Magnetic moments of SrGdMn2O6 (Cmmm)

The starting structure is that of BaTbMn2O6 (Cmmm), with Tb replaced by Gd, and Ba replaced by Sr.

Method
VASP relaxed the atoms and the lattice in PBE+U, with PBE PAW potentials (O, Mn_pv, Sr_sv, Gd), a 520 eV cutoff, Gaussian smearing of 0.05 eV, U = 3.9 eV on Mn d, U = 6 eV on Gd f and 4×4×3 k-points along the computed cell's own vectors. The spins are collinear and spin–orbit coupling is left out, so no moment has an orbital part. An atom's moment is the part within a sphere round it, so the atoms' moments needn't add up to the cell's. In a test, such moments on V to Ni lay typically 0.2 to 0.4 μB from measured ordered moments. In a test, a search of spin orders like the one below ended with antiparallel spins for three in four known antiferromagnets, and with parallel ones for seven in eight ferromagnets.

Computing times, on virtual CPUs of a shared server
Method | k-points | Work | Runs | Total CPU time
PBE+U (VASP) | 4×4×3 | 1 cell of 20 atoms, relaxed | 5 | 4.8 h
A total includes any relaxation, mostly from another method's geometry, and further runs for band edges, spin states, other properties or references, whose cells and meshes can differ.

A machine-learned potential finds that the relaxed structure, once disturbed, distorts and gains about 6 meV per atom or more. The PBE+U formation energy is against the pure elements, each relaxed by the same method but with no U on Mn. It includes the fitted corrections of Wang et al. (2021) that the Materials Project uses: −0.687 eV for each O and −1.668 eV for each Mn. In a test on known compounds, such values lay typically 0.05 eV per atom from measured enthalpies, and over 0.18 in one case of ten. It doesn't show whether the crystal is stable against other compounds.

Structure
The crystal is orthorhombic, Cmmm (No. 65), with a = 7.684 Å, b = 7.912 Å, c = 7.667 Å. These and the sites are of the conventional cell, and the computed one has 20 atoms.

Element | Site | Position | Spin moment in PBE+U (μB)
O | 8m | 1/4, 1/4, 0.2751 | −0.06
O | 4g | 0.2919, 0, 0 | −0.04
O | 4h | 0.1872, 0, 1/2 | −0.11
O | 4l | 0, 1/2, 0.3133 | −0.07
O | 4k | 0, 0, 0.2115 | −0.07
Mn | 8o | 0.2495, 0, 0.2523 | 3.60
Sr | 4i | 0, 0.2471, 0 | 0.00
Gd | 4j | 0, 0.2450, 1/2 | 6.86

Results
Property | Method and value
Net spin moment of the 20-atom cell | PBE+U gives 28.00 μB
Formation energy | PBE+U gives −2.730 eV/atom
Volume | PBE+U gives 11.65 Å³ per atom

In PBE+U the state given has parallel spins, and no gap or one of under 0.1 eV. Its spins started with sizes of 5 μB on Mn and 7 μB on Gd. The crystal was first relaxed from a start with parallel spins, and two other patterns of signs were then tried at that geometry. The first state is the one given. The nearest other had antiparallel spins that cancel, and lay 5 meV per atom of Gd or Mn above it. So small a difference leaves the true order open. The relaxation kept the symmetry of the atoms and their starting spins. Any distortions of under 0.02 Å were then averaged out.